Relaxed structures: GeSi3O8

One point defect at a time was put into GeSi3O8: O interstitial; Cu interstitial. The perfect cell has 24 atoms. Its lattice was held, and the atoms relaxed.

A neutral O interstitial in GeSi3O8 (C2), 24-atom cell, relaxed in r2SCAN (VASP):
25
Lattice="0 -7.0612 0 -7.066 0 -0.014 3.5191 3.5306 -6.9301" pbc="T T T"
Ge -3.645 -1.595 -6.725
O -2.132 -0.657 -6.689
O -1.425 3.104 -6.559
O 2.052 -0.561 -6.452
O 0.395 1.29 -5.514
O -3.366 -2.632 -5.359
Si 1.233 -0.039 -5.157
Si -2.204 -3.742 -5.146
O 0.121 -1.131 -4.752
O -2.969 1.973 -4.717
O -1.186 -3.274 -3.973
O -4.828 0.275 -3.935
Si -0.107 -2.154 -3.536
Si -3.627 1.24 -3.444
O 1.352 -2.804 -3.27
O -2.466 0.368 -2.769
O -4.184 -4.744 -2.367
O -0.602 -1.356 -2.224
Si -4.866 -3.333 -2.027
Si -1.372 -0.053 -1.671
O -3.739 -2.314 -1.467
O -0.306 -5.939 -1.313
O -6.097 -3.366 -0.921
O -2.148 -0.347 -0.278
Ge -3.528 -1.364 -0.015

A neutral O interstitial in GeSi3O8 (C2), 24-atom cell, relaxed in PBEsol (VASP):
25
Lattice="0 -7.1094 0 -7.1137 0 -0.0164 3.5407 3.5547 -7.0015" pbc="T T T"
Ge -3.686 -1.64 -6.792
O -2.186 -0.675 -6.796
O -1.425 3.111 -6.629
O 2.052 -0.607 -6.511
O 0.417 1.299 -5.583
O -3.374 -2.666 -5.419
Si -2.191 -3.767 -5.202
Si 1.255 -0.038 -5.212
O 0.116 -1.104 -4.779
O -2.945 1.986 -4.754
O -1.167 -3.283 -4.031
O -4.843 0.296 -3.999
Si -0.107 -2.144 -3.566
Si -3.645 1.268 -3.486
O 1.368 -2.776 -3.288
O -2.505 0.377 -2.78
O -4.221 -4.756 -2.419
O -0.639 -1.368 -2.245
Si -4.908 -3.347 -2.047
Si -1.407 -0.058 -1.682
O -3.762 -2.343 -1.467
O -0.325 -5.998 -1.315
O -6.154 -3.404 -0.949
O -2.175 -0.358 -0.277
Ge -3.551 -1.389 -0.015

A neutral Cu interstitial in GeSi3O8 (C2), 24-atom cell, spin-polarized, relaxed in r2SCAN (VASP):
25
Lattice="0 -7.0612 0 -7.066 0 -0.014 3.5191 3.5306 -6.9301" pbc="T T T"
Ge 0.008 2.118 -6.667
O 2.307 -0.305 -6.546
O -1.666 2.746 -6.425
Cu 1.514 -3.216 -6.063
O -3.244 -2.385 -5.561
O 0.226 0.811 -5.412
Si 1.482 -0.151 -5.163
Si -2.264 -3.621 -5.111
O 0.982 -1.739 -4.896
O -3.208 -4.661 -4.34
O -1.114 -3.092 -4.077
O -4.676 0.301 -3.916
Si 0.165 -2.27 -3.552
Si -3.589 1.293 -3.235
O -0.156 -0.903 -2.812
O 1.184 -3.174 -2.711
O -2.346 0.424 -2.716
O -4.141 -4.942 -1.964
Si -1.031 0.047 -1.852
Si -4.798 -3.519 -1.555
O -0.182 -5.648 -1.53
O -3.749 -2.33 -1.272
O -1.286 -0.747 -0.479
O -5.562 -3.817 -0.151
Ge -6.926 -4.854 -0.026

A neutral Cu interstitial in GeSi3O8 (C2), 24-atom cell, spin-polarized, relaxed in PBEsol (VASP):
25
Lattice="0 -7.1094 0 -7.1137 0 -0.0164 3.5407 3.5547 -7.0015" pbc="T T T"
Ge 0.022 2.117 -6.751
O 2.333 -0.338 -6.615
O -1.656 2.763 -6.496
Cu 1.467 -3.174 -6.137
O -3.235 -2.401 -5.611
O 0.256 0.82 -5.481
Si -2.253 -3.648 -5.171
Si 1.515 -0.151 -5.221
O 0.99 -1.737 -4.925
O -3.206 -4.693 -4.401
O -1.105 -3.118 -4.122
O -4.691 0.308 -3.97
Si 0.163 -2.278 -3.577
Si -3.608 1.318 -3.287
O -0.188 -0.923 -2.806
O -2.364 0.444 -2.754
O 1.182 -3.189 -2.73
O -4.18 -4.97 -2.013
Si -1.068 0.052 -1.858
Si -4.845 -3.551 -1.575
O -0.176 -5.71 -1.532
O -3.783 -2.361 -1.283
O -1.382 -0.721 -0.468
O -5.605 -3.868 -0.163
Ge -6.965 -4.922 -0.022
